Relaxed structures: Ti4Ru3Cu

In Ti4Ru3Cu, a fraction x of the Cu atoms was replaced by Ag. Every composition used one cell of 16 atoms with 2 of these sites, and the atoms and the lattice relaxed.

Ti8Ru6CuAg (Fmm2), relaxed in PBEsol (GPAW):
{"group": "Fmm2", "cell": {"a": 6.145, "b": 8.67, "c": 17.301}, "sites": [["Ag", "4a", 0, 0, 0.7502], ["Cu", "4a", 0, 0, 0.9955], ["Ru", "4a", 0, 0, 0.2504], ["Ru", "4a", 0, 0, 0.501], ["Ru", "8c", 0, 0.248, 0.8759], ["Ru", "8c", 0, 0.2499, 0.1252], ["Ti", "8b", 0.25, 0.25, 0.0006], ["Ti", "8b", 0.25, 0.25, 0.2502], ["Ti", "8d", 0.2419, 0, 0.3775], ["Ti", "8d", 0.2433, 0, 0.122]]}

Ti4Ru3Ag (Fmmm), relaxed in PBEsol (GPAW):
{"group": "Fmmm", "cell": {"a": 6.2, "b": 8.727, "c": 17.384}, "sites": [["Ag", "8i", 0, 0, 0.1207], ["Ru", "8c", 0, 0.25, 0.25], ["Ru", "8h", 0, 0.2493, 0], ["Ru", "8i", 0, 0, 0.3741], ["Ti", "8d", 0.25, 0, 0.25], ["Ti", "8g", 0.2338, 0, 0.5], ["Ti", "16j", 0.25, 0.25, 0.1259]]}
